Relaxed structures: ScGaP2O8

In ScGaP2O8, every P atom was replaced by N or As. Each began in the structure of ScGaP2O8, and the atoms and the lattice relaxed within its symmetry.

ScGaP2O8 (P-4), relaxed in PBEsol (Quantum ESPRESSO):
{"group": "P-4", "cell": {"a": 5.142, "c": 7.714}, "sites": [["Ga", "1a", 0, 0, 0], ["O", "4h", 0.1199, 0.2809, 0.8778], ["O", "4h", 0.2175, 0.6133, 0.6517], ["P", "2g", 0, 0.5, 0.7663], ["Sc", "1d", 0.5, 0.5, 0.5]]}

ScGaAs2O8 (P-4), held on the lattice of ScGaP2O8, relaxed in PBEsol (Quantum ESPRESSO) (doubtful):
{"group": "P-4", "cell": {"a": 5.142, "c": 7.714}, "sites": [["As", "2g", 0, 0.5, 0.7681], ["Ga", "1a", 0, 0, 0], ["O", "4h", 0.1636, 0.269, 0.8864], ["O", "4h", 0.2263, 0.6542, 0.6435], ["Sc", "1d", 0.5, 0.5, 0.5]]}
